Crystal record: NdCo3NiC (P6/mmm)

The starting structure is that of TbNi4B (P6/mmm), with Tb replaced by Nd, the Ni on one of its sites replaced by Co, and B replaced by C.

VASP relaxed the atoms and the lattice in PBE, with PBE PAW potentials (C, Co, Ni_pv, Nd_3), a 520 eV cutoff, Gaussian smearing of 0.1 eV and 6×6×4 k-points along the computed cell's own vectors. The spins are collinear and spin–orbit coupling is left out, so no moment has an orbital part. An atom's moment is the part within a sphere round it, so the atoms' moments needn't add up to the cell's. In a test, a search of spin orders like the one below ended with antiparallel spins for three in four known antiferromagnets, and with parallel ones for seven in eight ferromagnets.

Computing times, on virtual CPUs of a shared Intel Xeon server
Method | k-points | Work | Runs | Total CPU time
PBE (VASP) | 6×6×4 | 1 cell of 12 atoms, relaxed | 6 | 8.1 h
A total includes any relaxation, mostly from another method's geometry, and further runs for band edges, spin states, other properties or references, whose cells and meshes can differ.

The 4f electrons of Nd are frozen in the core, as in Nd³⁺, so no computed moment includes theirs. By Hund's rules the free ion has 3.27 μB, from spin and orbit together, and a crystal's field can lower that. The PBE formation energy is against the pure elements, each relaxed by the same method, and has no fitted corrections. In a test on known compounds, such values lay typically 0.05 eV per atom from measured enthalpies, and over 0.18 in one case of ten. It doesn't show whether the crystal is stable against other compounds.

The crystal is hexagonal (P6/mmm). Its 12-atom cell in extended XYZ format, in Å:
12
Lattice="5.0615 0 0 -2.5307 4.3834 0 0 0 6.7143" pbc="T T T"
C 2.531 1.461 3.357
C 0 2.922 3.357
Co 2.531 0 2.048
Co 1.265 2.192 2.048
Co -1.265 2.192 2.048
Co 2.531 0 4.666
Co 1.265 2.192 4.666
Co -1.265 2.192 4.666
Ni 0 2.922 0
Ni 2.531 1.461 0
Nd 0 0 3.357
Nd 0 0 0

Spin moments in μB, without the 4f electrons of Nd, in the same order of atoms:
PBE: −0.01 −0.01 0.20 0.20 0.20 0.20 0.20 0.20 0.22 0.22 −0.03 −0.04

Property | Method and value
Net spin moment of the 12-atom cell, without the 4f electrons of Nd | PBE gives 1.43 μB
Formation energy | PBE gives −0.137 eV/atom
Volume | PBE gives 12.41 Å³ per atom

In PBE the state given has parallel spins, and no gap or one of under 0.1 eV. Its spins started with sizes of 2.5 μB on Co and 1.5 μB on Ni. The crystal was first relaxed from a start with parallel spins, and two other patterns of signs were then tried at that geometry. The first state is the one given. The nearest other had no atom with a moment of 0.1 μB or more, with a net moment of 0.00 μB for this cell, and lay within 1 meV per atom of Co or Ni of it, above or below. So small a difference leaves the true order open. The relaxation kept the symmetry of the atoms and their starting spins. Any distortions of under 0.02 Å were then averaged out.